Cu2Al2Se3Te (Pm)

This crystal was derived from In2Ga2Se3Te (Pm; itself made from InSe by substitution) by replacing Ga by Al, then replacing In by Cu.

Method
rev-vdW-DF2: plane-wave DFT (VASP), gave the structure
r2SCAN+D3(BJ): meta-GGA DFT (GPAW), at the rev-vdW-DF2 geometry

Computing times, on virtual CPUs of a shared Intel Xeon server
Method | k-points | One run
rev-vdW-DF2 (VASP) | 5×9×4 | not given
r2SCAN+D3(BJ) (GPAW) | 5×9×4 | 3.8 min on 6 CPUs
HSE06+D3(BJ) (VASP) | 6×10×4 | not given
One run is the wall time to compute the 8-atom cell from scratch, at fixed geometry with those k-points, plus any analysis of its bands, orbitals and charges, which differs between methods. HSE06+D3(BJ) (VASP) takes its exact exchange from every second k-point along each axis.

An atom moved by 1.8 Å as the cell relaxed, so its bonds may not be those that it was built with. The cell's proportions changed by 83% as it relaxed. Spin-orbit coupling is left out of the properties listed below, though the crystal holds Te. The density of states is a broadened average over interpolated bands, and can be 20% or more from the value at the Fermi level itself.

Structure
The crystal is monoclinic, Pm (No. 6), with a = 6.807 Å, b = 3.840 Å, c = 7.333 Å, β = 95.8°. Its sites are Al 1a (0.651, 0, 0.760), 1b (0.864, 1/2, 0.502); Se 1a (0.006, 0, 0.739), 1a (0.611, 0, 0.425), 1b (0.512, 1/2, 0.906); Cu 1a (0.054, 0, 0.061), 1b (0.811, 1/2, 0.095); Te 1b (0.144, 1/2, 0.281).

Properties
Property | rev-vdW-DF2 | r2SCAN+D3(BJ)
Band gap (eV) | 0.00 | 0.25
Formation energy (eV/atom) | −0.404 | n/a
Volume per atom (Å³) | 23.83 | n/a
Density of states at E_F (states/eV per atom) | 0.08 | n/a

It has no band gap in rev-vdW-DF2.